Fe2VCSn (P4/mmm)

This crystal was built from Fe2CrCSn (P4/mmm) by replacing Cr by V.

Our DFT code relaxed the cell in r2SCAN, with our DFT code's soft PAW datasets, plane waves to 500 eV, Gaussian smearing of 0.1 eV. That geometry also served for LAK (VASP). A copy was also relaxed with PBEsol (our DFT code) and the machine-learned potential PET-OMat-S.

Computing times, on virtual CPUs of a shared AMD EPYC server
Method | k-points | One run
r2SCAN (our DFT code) | 9×9×9 | 54 s on 1 CPU
PBEsol (our DFT code) | 9×9×9 | 38 s on 1 CPU
r2SCAN+SOC (VASP) | 9×9×9 | not given
LAK (VASP) | 9×9×9 | not given
rMGGAC (VASP) | 9×9×9 | not given
PET-OMat-S | n/a | under 1 s on 1 CPU
PBEsol+DMFT (w2dynamics) | 14×14×14 | not given
One run is the wall time to compute the 5-atom cell from scratch, at fixed geometry with those k-points, plus any analysis of its bands, orbitals and charges, which differs between methods. DMFT's k-points and times are for primitive cells, which can have fewer atoms, and one run covers its bands and all the iterations of its loop.

r2SCAN tends to overstate a metal's moments. The formation energy's elemental references include diamond-cubic C. The density of states is a broadened average over interpolated bands, and can be 20% or more from the value at the Fermi level itself. Bulk Fe2VCSn was computed with parallel spins. At its relaxed geometry under PBEsol, the lower of two antiparallel starts ends about 20 meV per magnetic atom lower, so the moment, gap and stability given are not the ground state's. That test may not hold for r2SCAN, which finds much larger moments.

The crystal is tetragonal (P4/mmm). Its primitive cell in extended XYZ format, in Å:
5
Lattice="-3.9183 0 0 0 -3.9183 0 0 0 4.0701" pbc="T T T"
C 0 0 2.035
V 0 0 0
Fe 0 -1.959 2.035
Fe -1.959 0 2.035
Sn -1.959 -1.959 0

Property | r2SCAN | PBEsol | PET-OMat-S | LAK
Formation energy (eV/atom) | −0.027 | −0.132 | −0.074 | n/a
Spin moment per atom (μB) | 0.94 | 0.63 | n/a | 0.98
Volume per atom (Å³) | 12.50 | 11.79 | 12.35 | n/a
Bulk modulus (GPa) | 160 | 165 | 123 | n/a
Density of states at E_F (states/eV per atom) | 0.70 | 0.95 | n/a | 0.63
Shear modulus (GPa) | 84 | 100 | 69 | n/a
Debye temperature from elasticity (K) | 469 | 505 | 424 | n/a

It has no band gap in r2SCAN, and the states at the Fermi level are mainly Fe d and V d. The hybrid HSE06 in our DFT code has no result, as its electronic state failed the program's own checks. Dynamical mean-field theory (PBEsol+DMFT in w2dynamics; U = 6.6 eV and J = 0.82 eV on Fe d; U = 4.9 eV and J = 0.64 eV on V d) describes the paramagnet at 600 K. Such results depend on U and J. The paramagnet is a metal whose quasiparticles are damped, so its mass enhancement is rough. It has a mass enhancement of 3.3 and unscreened d moments of up to 1.3 μB.

At 0 K, PBEsol finds no imaginary vibration at the zone centre.